Relaxed structures: CdSiAs2

In CdSiAs2, one Cd atom in 8 was replaced by V, Ni or Mo. All runs used one cell of 32 atoms, in which the atoms and the lattice relaxed.

V substituting for Cd in CdSiAs2 (I-42d), 1 in 8, spin-polarized, relaxed in r2SCAN (VASP):
{"group": "I-4", "cell": {"a": 8.37, "c": 21.728}, "sites": [["As", "8g", 0.0184, 0.7682, 0.1859], ["As", "8g", 0.0193, 0.2702, 0.9367], ["As", "8g", 0.0204, 0.7712, 0.6882], ["As", "8g", 0.024, 0.2622, 0.4424], ["Cd", "2a", 0, 0, 0], ["Cd", "2c", 0, 0.5, 0.25], ["Cd", "2d", 0, 0.5, 0.75], ["Cd", "8g", 0.2437, 0.7533, 0.377], ["Si", "4e", 0, 0, 0.2483], ["Si", "4f", 0, 0.5, 0.5012], ["Si", "8g", 0.2488, 0.249, 0.3755], ["V", "2b", 0, 0, 0.5]]}

V substituting for Cd in CdSiAs2 (I-42d), 1 in 8, spin-polarized, relaxed in PBEsol (GPAW):
{"group": "I-4", "cell": {"a": 8.303, "c": 21.795}, "sites": [["As", "8g", 0.0151, 0.7654, 0.1855], ["As", "8g", 0.0169, 0.2677, 0.9365], ["As", "8g", 0.018, 0.7691, 0.6884], ["As", "8g", 0.0227, 0.2584, 0.4432], ["Cd", "2a", 0, 0, 0], ["Cd", "2c", 0, 0.5, 0.25], ["Cd", "2d", 0, 0.5, 0.75], ["Cd", "8g", 0.2423, 0.7548, 0.3775], ["Si", "4e", 0, 0, 0.2479], ["Si", "4f", 0, 0.5, 0.5014], ["Si", "8g", 0.2485, 0.2489, 0.3754], ["V", "2b", 0, 0, 0.5]]}

Ni substituting for Cd in CdSiAs2 (I-42d), 1 in 8, spin-polarized, relaxed in r2SCAN (VASP):
{"group": "I-4", "cell": {"a": 8.3, "c": 21.805}, "sites": [["As", "8g", 0.0192, 0.772, 0.6887], ["As", "8g", 0.0194, 0.2705, 0.9364], ["As", "8g", 0.02, 0.7659, 0.1846], ["As", "8g", 0.0206, 0.2509, 0.4454], ["Cd", "2a", 0, 0, 0], ["Cd", "2c", 0, 0.5, 0.25], ["Cd", "2d", 0, 0.5, 0.75], ["Cd", "8g", 0.2422, 0.7531, 0.3772], ["Ni", "2b", 0, 0, 0.5], ["Si", "4e", 0, 0, 0.2469], ["Si", "4f", 0, 0.5, 0.501], ["Si", "8g", 0.2448, 0.2456, 0.3767]]}

Ni substituting for Cd in CdSiAs2 (I-42d), 1 in 8, spin-polarized, relaxed in PBEsol (GPAW) (doubtful):
{"group": "I-4", "cell": {"a": 8.24, "c": 21.826}, "sites": [["As", "8g", 0.0162, 0.2682, 0.9363], ["As", "8g", 0.0167, 0.2465, 0.4469], ["As", "8g", 0.0178, 0.77, 0.6888], ["As", "8g", 0.0185, 0.7629, 0.1841], ["Cd", "2a", 0, 0, 0], ["Cd", "2c", 0, 0.5, 0.25], ["Cd", "2d", 0, 0.5, 0.75], ["Cd", "8g", 0.2409, 0.7538, 0.3769], ["Ni", "2b", 0, 0, 0.5], ["Si", "4e", 0, 0, 0.2464], ["Si", "4f", 0, 0.5, 0.5009], ["Si", "8g", 0.2436, 0.2448, 0.3777]]}

Mo substituting for Cd in CdSiAs2 (I-42d), 1 in 8, relaxed in r2SCAN (VASP):
{"group": "I-4", "cell": {"a": 8.286, "c": 22.155}, "sites": [["As", "8g", 0.018, 0.7674, 0.1859], ["As", "8g", 0.0193, 0.7705, 0.6891], ["As", "8g", 0.0209, 0.2537, 0.4419], ["As", "8g", 0.0213, 0.2697, 0.9365], ["Cd", "2a", 0, 0, 0], ["Cd", "2c", 0, 0.5, 0.25], ["Cd", "2d", 0, 0.5, 0.75], ["Cd", "8g", 0.2456, 0.2472, 0.6237], ["Mo", "2b", 0, 0, 0.5], ["Si", "4e", 0, 0, 0.2481], ["Si", "4f", 0, 0.5, 0.5018], ["Si", "8g", 0.2475, 0.7523, 0.6255]]}

Mo substituting for Cd in CdSiAs2 (I-42d), 1 in 8, relaxed in PBEsol (GPAW):
{"group": "I-4", "cell": {"a": 8.23, "c": 22.2}, "sites": [["As", "8g", 0.0145, 0.7647, 0.1856], ["As", "8g", 0.0167, 0.7684, 0.6892], ["As", "8g", 0.0196, 0.2506, 0.4421], ["As", "8g", 0.0202, 0.2675, 0.9366], ["Cd", "2a", 0, 0, 0], ["Cd", "2c", 0, 0.5, 0.25], ["Cd", "2d", 0, 0.5, 0.75], ["Cd", "8g", 0.2443, 0.2473, 0.6231], ["Mo", "2b", 0, 0, 0.5], ["Si", "4e", 0, 0, 0.2477], ["Si", "4f", 0, 0.5, 0.5017], ["Si", "8g", 0.2471, 0.2475, 0.3742]]}
